Relaxed structures: NbPO5

In NbPO5, every P atom was replaced by N or As. Each began in the structure of NbPO5, and the atoms and the lattice relaxed within its symmetry.

NbAsO5 (P4/nmm), held on the lattice of NbPO5, relaxed in PBEsol (VASP):
{"group": "P4/nmm", "origin": 2, "cell": {"a": 6.445, "c": 4.06}, "sites": [["As", "2b", 0.25, 0.75, 0.5], ["Nb", "2c", 0.25, 0.25, 0.8229], ["O", "2c", 0.25, 0.25, 0.2634], ["O", "8i", 0.0469, 0.75, 0.2435]]}
